Computed properties of NbW3Se4Te4 (P3m1)

This crystal was built from TaW3Se4Te4 (P3m1; itself made from WSe2 by substitution) by replacing Ta by Nb.

Method
Structure relaxed by r2SCAN+rVV10 in our DFT code. Relaxed separately: rVV10 (our DFT code).

Computing times, on virtual CPUs of a shared Intel Xeon (Granite Rapids) server
Method | k-points | One run
r2SCAN+rVV10 (our DFT code) | 10×10×1 | 2.5 min on 2 CPUs
r2SCAN+rVV10 (VASP) | 10×10×1 | not given
rVV10 (our DFT code) | 10×10×1 | 2.3 min on 1 CPU
One run is the wall time to compute the 12-atom cell from scratch, at fixed geometry with those k-points, plus any analysis of its bands, orbitals and charges, which differs between methods.

The density of states is a broadened average over interpolated bands, and can be 20% or more from the value at the Fermi level itself.

Structure
Trigonal, P3m1 (No. 156), with a = 3.455 Å, c = 27.267 Å
Se 1b (1/3, 2/3, 0.8089), 1a (0, 0, 0.6939), 1b (1/3, 2/3, 0.3076), 1a (0, 0, 0.1915)
Te 1a (0, 0, 0.5632), 1b (1/3, 2/3, 0.9351), 1a (0, 0, 0.0653), 1b (1/3, 2/3, 0.4338)
Nb 1b (1/3, 2/3, 0.6342)
W 1a (0, 0, 0.8675), 1b (1/3, 2/3, 0.1329), 1a (0, 0, 0.3661)

Properties
Property | r2SCAN+rVV10 | rVV10
Formation energy (eV/atom) | −0.414 | −0.275
Volume per atom (Å³) | 23.49 | 24.32
Density of states within 0.4 eV of E_F (states/eV per atom) | 0.23 | 0.27

It has no band gap in r2SCAN+rVV10, and the states at the Fermi level are mainly Nb d.